Relaxed structures: TaW3Se8

One point defect at a time was put into TaW3Se8: Se vacancy (site 3 of 4); Ta-on-W antisite (site 3 of 3). The perfect cell has 24 atoms. Its lattice was held, and the atoms relaxed.

A neutral Se vacancy (site 3 of 4) in TaW3Se8 (Pmm2), 24-atom cell, relaxed in r2SCAN+D3(BJ) (VASP):
23
Lattice="-6.6788 0 0 3.3394 0 5.7857 0 12.9568 0" pbc="T T T"
Se -5.009 4.66 0.967
Se -1.67 4.89 1.035
Se -1.67 8.126 1.015
W -1.67 12.945 0.963
W -5.009 12.952 0.964
W -3.524 6.505 1.847
W 0.185 6.505 1.847
Se -3.336 1.639 1.93
Se -0.004 1.639 1.93
Se -3.343 11.297 1.926
Se 0.003 11.297 1.926
Se -3.312 4.867 3.816
Se -0.028 4.867 3.816
Se -3.35 8.146 3.807
Se 0.01 8.146 3.807
W -3.34 12.945 3.857
W 0.001 12.945 3.857
Se -1.67 1.64 4.816
Se 1.67 1.642 4.821
Ta 1.67 6.496 4.834
Se -1.67 11.297 4.825
Se 1.67 11.295 4.821
Ta -1.67 6.508 5.019

A neutral Se vacancy (site 3 of 4) in TaW3Se8 (Pmm2), 24-atom cell, relaxed in rev-vdW-DF2 (VASP):
23
Lattice="-6.6815 0 0 3.3408 0 5.789 0 12.962 0" pbc="T T T"
W -5.011 0.005 0.965
Se -5.011 4.63 0.967
Se -1.67 4.869 1.033
Se -1.67 8.138 1.016
W -1.67 12.959 0.964
W -3.521 6.498 1.85
W 0.18 6.498 1.85
Se -3.336 1.668 1.932
Se -0.004 1.668 1.932
Se -3.345 11.289 1.927
Se 0.004 11.289 1.927
Se -3.313 4.845 3.819
Se -0.028 4.845 3.819
Se -3.349 8.163 3.81
Se 0.009 8.163 3.81
W -3.342 12.958 3.859
W 0.001 12.958 3.859
Se -1.67 1.669 4.819
Se 1.67 1.671 4.824
Ta 1.67 6.491 4.833
Se -1.67 11.289 4.829
Se 1.67 11.286 4.824
Ta -1.67 6.505 5.019

A neutral Ta-on-W antisite (site 3 of 3) in TaW3Se8 (Pmm2), 24-atom cell, relaxed in r2SCAN+D3(BJ) (VASP):
{"group": "Amm2", "cell": {"a": 12.957, "b": 6.679, "c": 11.571}, "sites": [["Se", "4c", 0.1268, 0, 0.6667], ["Se", "4c", 0.1284, 0, 0.1648], ["Se", "4c", 0.3736, 0, 0.3346], ["Se", "4c", 0.3738, 0, 0.8346], ["Se", "8f", 0.1285, 0.2473, 0.9175], ["Se", "8f", 0.3681, 0.2499, 0.0823], ["Ta", "2a", 0, 0, 0.3333], ["Ta", "2b", 0.5, 0, 0.1618], ["Ta", "2b", 0.5, 0, 0.6614], ["W", "2a", 0, 0, 0.8338], ["W", "4d", 0, 0.2494, 0.0831], ["W", "4e", 0.5, 0.2498, 0.4214]]}

A neutral Ta-on-W antisite (site 3 of 3) in TaW3Se8 (Pmm2), 24-atom cell, relaxed in rev-vdW-DF2 (VASP):
{"group": "Amm2", "cell": {"a": 12.962, "b": 6.682, "c": 11.578}, "sites": [["Se", "4c", 0.1285, 0, 0.6666], ["Se", "4c", 0.1302, 0, 0.1648], ["Se", "4c", 0.3711, 0, 0.3349], ["Se", "4c", 0.3713, 0, 0.8349], ["Se", "8f", 0.1302, 0.2474, 0.9175], ["Se", "8f", 0.3673, 0.2499, 0.0821], ["Ta", "2a", 0, 0, 0.3331], ["Ta", "2b", 0.5, 0, 0.1639], ["Ta", "2b", 0.5, 0, 0.6636], ["W", "2a", 0, 0, 0.8337], ["W", "4d", 0, 0.2493, 0.0831], ["W", "4e", 0.5, 0.2498, 0.4193]]}
